Crystal record: Sc3InS (Pm-3m)

The starting structure is a calculated one from the Alexandria database (agm002586448).

Our DFT code relaxed the cell in r2SCAN, with our DFT code's soft PAW datasets, plane waves to 500 eV, Gaussian smearing of 0.1 eV. A copy was also relaxed with PBEsol (our DFT code).

Computing times, on virtual CPUs of a shared AMD EPYC server
Method | k-points | One run
r2SCAN (our DFT code) | 8×8×8 | 21 s on 1 CPU
r2SCAN (VASP) | 8×8×8 | not given
PBEsol (our DFT code) | 8×8×8 | 14 s on 1 CPU
LAK (VASP) | 8×8×8 | not given
MS-PBEl (VASP) | 8×8×8 | not given
HSE06 (our DFT code) | 7×7×7 | 25 s on 4 CPUs
One run is the wall time to compute the 5-atom cell from scratch, at fixed geometry with those k-points, plus any analysis of its bands, orbitals and charges, which differs between methods.

The formation energy's elemental references include the S8 molecule. The plasma energy is the unscreened one, from the bands' slopes on the Fermi surface, which was sampled on a fine grid of its own, and not on the k-mesh. It is not the plasmon's energy, which is shifted by transitions between bands. Among metals that have been measured, Drude fits to optical data mostly come within 10% of such values for simple and noble metals. They are up to about 40% lower for transition metals and their compounds, and lower still for strongly correlated ones. The product ρλ of resistivity and mean free path follows from the Fermi surface alone, which was sampled on a fine grid of its own, and not on the k-mesh. It assumes one mean free path λ for all electrons, and gives neither ρ nor λ by itself. The smaller it is, the less resistivity a thin film's or wire's surfaces add. As a guide to real films it is rough: among metals that have been measured, fits to resistivity against thickness match it for some, and are larger for most, at times tenfold.

Formation energy (eV/atom): r2SCAN gives −1.058, PBEsol gives −0.992
Volume per atom (Å³): r2SCAN gives 22.18, PBEsol gives 21.54
Drude plasma energy (mean over directions), in eV: r2SCAN gives 2.88, PBEsol gives 2.88
Resistivity times mean free path, ρλ (mean over directions), in 10⁻¹⁶ Ω m²: r2SCAN gives 23.1, PBEsol gives 22.4

It has no band gap in r2SCAN, and the states at the Fermi level are mainly Sc d. It has none in HSE06 either.

At 0 K, PBEsol finds an imaginary vibration in a supercell of 1080 atoms, which may only come from too few k-points, though local-orbital PBEsol in the program CP2K finds no imaginary vibration at the zone centre.

data_Sc3InS
_symmetry_space_group_name_H-M 'Pm-3m'
_symmetry_Int_Tables_number 221
_cell_length_a 4.805
_cell_length_b 4.805
_cell_length_c 4.805
_cell_angle_alpha 90
_cell_angle_beta 90
_cell_angle_gamma 90
loop_
_atom_site_label
_atom_site_fract_x
_atom_site_fract_y
_atom_site_fract_z
S1 0.5 0.5 0.5
Sc1 0 0.5 0.5
In1 0 0 0